Relaxed structures: Ta2WO8

Biaxial strain was applied to Ta2WO8 in the (001) plane. Positive strain is tensile. Indices refer to the conventional cell of the ordered crystal (Cm). The atoms and the rest of the lattice relaxed, so that the only stress is the imposed one.

Ta2WO8 (Cm), relaxed in PBEsol (doubtful):
{"group": "Cm", "cell": {"a": 20.628, "b": 3.796, "c": 3.875, "beta": 90.14}, "sites": [["O", "2a", 0.0203, 0.5, 0.9051], ["O", "2a", 0.0999, 0, 0.9025], ["O", "2a", 0.126, 0.5, 0.3978], ["O", "2a", 0.2185, 0.5, 0.9061], ["O", "2a", 0.31, 0, 0.9199], ["O", "2a", 0.31, 0.5, 0.4201], ["O", "2a", 0.4016, 0.5, 0.9095], ["O", "2a", 0.4943, 0.5, 0.4093], ["Ta", "2a", 0.1265, 0.5, 0.883], ["Ta", "2a", 0.4935, 0.5, 0.9206], ["W", "2a", 0.31, 0.5, 0.9639]]}

Ta2WO8 (Cm), relaxed in HISS:
{"group": "Cm", "cell": {"a": 20.498, "b": 3.776, "c": 3.857, "beta": 90.16}, "sites": [["O", "2a", 0.0059, 0, 0.5911], ["O", "2a", 0.0988, 0, 0.0917], ["O", "2a", 0.19, 0.5, 0.0783], ["O", "2a", 0.19, 0, 0.5815], ["O", "2a", 0.2811, 0, 0.0953], ["O", "2a", 0.3738, 0, 0.603], ["O", "2a", 0.4, 0.5, 0.0985], ["O", "2a", 0.4797, 0, 0.0953], ["Ta", "2a", 0.0068, 0, 0.0768], ["Ta", "2a", 0.3731, 0, 0.1212], ["W", "2a", 0.19, 0, 0.0298]]}

Ta2WO8 (Cm), relaxed in HSE06:
{"group": "Cm", "cell": {"a": 20.561, "b": 3.787, "c": 3.886, "beta": 90.23}, "sites": [["O", "2a", 0.0203, 0.5, 0.9052], ["O", "2a", 0.1, 0, 0.9008], ["O", "2a", 0.1264, 0.5, 0.3949], ["O", "2a", 0.2188, 0.5, 0.904], ["O", "2a", 0.31, 0, 0.9209], ["O", "2a", 0.31, 0.5, 0.4175], ["O", "2a", 0.4013, 0.5, 0.9091], ["O", "2a", 0.494, 0.5, 0.4111], ["Ta", "2a", 0.1268, 0.5, 0.8693], ["Ta", "2a", 0.4933, 0.5, 0.9345], ["W", "2a", 0.31, 0.5, 0.9704]]}

Ta2WO8 (Cm), +0.75% biaxial strain in the (001) plane, relaxed in PBEsol (doubtful):
{"group": "Cm", "cell": {"a": 20.782, "b": 3.825, "c": 3.864, "beta": 90.0}, "sites": [["O", "2a", 0.0057, 0, 0.595], ["O", "2a", 0.0984, 0, 0.0914], ["O", "2a", 0.1899, 0, 0.5823], ["O", "2a", 0.1899, 0.5, 0.0812], ["O", "2a", 0.2815, 0, 0.0914], ["O", "2a", 0.3741, 0, 0.5951], ["O", "2a", 0.4001, 0.5, 0.0949], ["O", "2a", 0.4797, 0, 0.0949], ["Ta", "2a", 0.0065, 0, 0.0972], ["Ta", "2a", 0.3734, 0, 0.0975], ["W", "2a", 0.1899, 0, 0.0414]]}

Ta2WO8 (Cm), +1.5% biaxial strain in the (001) plane, relaxed in PBEsol (doubtful):
{"group": "Cm", "cell": {"a": 20.937, "b": 3.853, "c": 3.858, "beta": 90.01}, "sites": [["O", "2a", 0.0056, 0, 0.594], ["O", "2a", 0.0984, 0, 0.0912], ["O", "2a", 0.1899, 0, 0.5852], ["O", "2a", 0.1899, 0.5, 0.0829], ["O", "2a", 0.2815, 0, 0.0911], ["O", "2a", 0.374, 0, 0.5941], ["O", "2a", 0.4001, 0.5, 0.094], ["O", "2a", 0.4797, 0, 0.094], ["Ta", "2a", 0.0066, 0, 0.0945], ["Ta", "2a", 0.3734, 0, 0.0952], ["W", "2a", 0.19, 0, 0.0462]]}

Ta2WO8 (Cm), +1.5% biaxial strain in the (001) plane, relaxed in r2SCAN:
{"group": "Cm", "cell": {"a": 20.915, "b": 3.851, "c": 3.861, "beta": 90.0}, "sites": [["O", "2a", 0.0054, 0, 0.4053], ["O", "2a", 0.0985, 0, 0.9084], ["O", "2a", 0.1899, 0, 0.4149], ["O", "2a", 0.1899, 0.5, 0.9181], ["O", "2a", 0.2813, 0, 0.9087], ["O", "2a", 0.3743, 0, 0.4058], ["O", "2a", 0.3998, 0.5, 0.9056], ["O", "2a", 0.48, 0, 0.9055], ["Ta", "2a", 0.0068, 0, 0.902], ["Ta", "2a", 0.3732, 0, 0.9046], ["W", "2a", 0.19, 0, 0.9588]]}

Ta2WO8 (Cm), +1.5% biaxial strain in the (001) plane, relaxed in HSE06:
{"group": "Cm", "cell": {"a": 20.866, "b": 3.844, "c": 3.854, "beta": 90.0}, "sites": [["O", "2a", 0.006, 0, 0.4048], ["O", "2a", 0.0987, 0, 0.9078], ["O", "2a", 0.1899, 0, 0.4141], ["O", "2a", 0.1899, 0.5, 0.9195], ["O", "2a", 0.2811, 0, 0.9084], ["O", "2a", 0.3737, 0, 0.4057], ["O", "2a", 0.3999, 0.5, 0.9055], ["O", "2a", 0.4799, 0, 0.9052], ["Ta", "2a", 0.007, 0, 0.9004], ["Ta", "2a", 0.3731, 0, 0.9052], ["W", "2a", 0.1901, 0, 0.961]]}

Ta2WO8 (Cm), +2.25% biaxial strain in the (001) plane, relaxed in PBEsol (doubtful):
{"group": "Cm", "cell": {"a": 21.092, "b": 3.882, "c": 3.853, "beta": 90.01}, "sites": [["O", "2a", 0.0202, 0.5, 0.9068], ["O", "2a", 0.0998, 0, 0.9068], ["O", "2a", 0.1251, 0.5, 0.4069], ["O", "2a", 0.2185, 0.5, 0.9091], ["O", "2a", 0.31, 0.5, 0.4128], ["O", "2a", 0.3102, 0, 0.916], ["O", "2a", 0.4016, 0.5, 0.9094], ["O", "2a", 0.4937, 0.5, 0.4067], ["Ta", "2a", 0.1272, 0.5, 0.9071], ["Ta", "2a", 0.4939, 0.5, 0.9062], ["W", "2a", 0.3106, 0.5, 0.9499]]}

Ta2WO8 (Cm), +2.25% biaxial strain in the (001) plane, relaxed in r2SCAN:
{"group": "Cm", "cell": {"a": 21.07, "b": 3.88, "c": 3.855, "beta": 90.0}, "sites": [["O", "2a", 0.0198, 0.5, 0.0937], ["O", "2a", 0.1001, 0, 0.0938], ["O", "2a", 0.1249, 0.5, 0.5939], ["O", "2a", 0.2186, 0.5, 0.0915], ["O", "2a", 0.31, 0.5, 0.5873], ["O", "2a", 0.3102, 0, 0.0829], ["O", "2a", 0.4014, 0.5, 0.0909], ["O", "2a", 0.4938, 0.5, 0.5936], ["Ta", "2a", 0.1275, 0.5, 0.0951], ["Ta", "2a", 0.4938, 0.5, 0.0945], ["W", "2a", 0.3107, 0.5, 0.0452]]}

Ta2WO8 (Cm), +2.25% biaxial strain in the (001) plane, relaxed in HISS:
{"group": "Cm", "cell": {"a": 20.959, "b": 3.861, "c": 3.832, "beta": 90.01}, "sites": [["O", "2a", 0.0201, 0.5, 0.906], ["O", "2a", 0.1, 0, 0.9059], ["O", "2a", 0.126, 0.5, 0.4059], ["O", "2a", 0.219, 0.5, 0.908], ["O", "2a", 0.3101, 0, 0.9186], ["O", "2a", 0.3101, 0.5, 0.4114], ["O", "2a", 0.4011, 0.5, 0.9083], ["O", "2a", 0.4941, 0.5, 0.4062], ["Ta", "2a", 0.1272, 0.5, 0.9042], ["Ta", "2a", 0.4931, 0.5, 0.9055], ["W", "2a", 0.3102, 0.5, 0.9577]]}

Ta2WO8 (Cm), +2.25% biaxial strain in the (001) plane, relaxed in HSE06:
{"group": "Cm", "cell": {"a": 21.021, "b": 3.872, "c": 3.849, "beta": 90.01}, "sites": [["O", "2a", 0.02, 0.5, 0.906], ["O", "2a", 0.1, 0, 0.906], ["O", "2a", 0.126, 0.5, 0.4058], ["O", "2a", 0.2189, 0.5, 0.9082], ["O", "2a", 0.3101, 0.5, 0.4119], ["O", "2a", 0.3101, 0, 0.9187], ["O", "2a", 0.4012, 0.5, 0.9085], ["O", "2a", 0.4938, 0.5, 0.4063], ["Ta", "2a", 0.1273, 0.5, 0.9029], ["Ta", "2a", 0.4933, 0.5, 0.906], ["W", "2a", 0.3103, 0.5, 0.9573]]}

Ta2WO8 (Cm), +2.25% biaxial strain in the (001) plane, other dimensions held, relaxed in PBEsol (doubtful):
{"group": "Cm", "cell": {"a": 21.092, "b": 3.882, "c": 3.875, "beta": 90.14}, "sites": [["O", "2a", 0.0203, 0.5, 0.9065], ["O", "2a", 0.0999, 0, 0.9065], ["O", "2a", 0.126, 0.5, 0.4063], ["O", "2a", 0.2185, 0.5, 0.9091], ["O", "2a", 0.3101, 0, 0.9167], ["O", "2a", 0.3101, 0.5, 0.4118], ["O", "2a", 0.4016, 0.5, 0.9093], ["O", "2a", 0.4942, 0.5, 0.4068], ["Ta", "2a", 0.1267, 0.5, 0.9049], ["Ta", "2a", 0.4934, 0.5, 0.9071], ["W", "2a", 0.31, 0.5, 0.9528]]}

Ta2WO8 (Cm), +2.25% biaxial strain in the (001) plane, other dimensions held, relaxed in r2SCAN:
{"group": "Cm", "cell": {"a": 21.07, "b": 3.88, "c": 3.89, "beta": 90.24}, "sites": [["O", "2a", 0.0057, 0, 0.5933], ["O", "2a", 0.0986, 0, 0.0907], ["O", "2a", 0.1898, 0, 0.5886], ["O", "2a", 0.1899, 0.5, 0.0817], ["O", "2a", 0.2813, 0, 0.0912], ["O", "2a", 0.374, 0, 0.5944], ["O", "2a", 0.3998, 0.5, 0.094], ["O", "2a", 0.48, 0, 0.0937], ["Ta", "2a", 0.0069, 0, 0.0932], ["Ta", "2a", 0.3731, 0, 0.101], ["W", "2a", 0.19, 0, 0.0406]]}
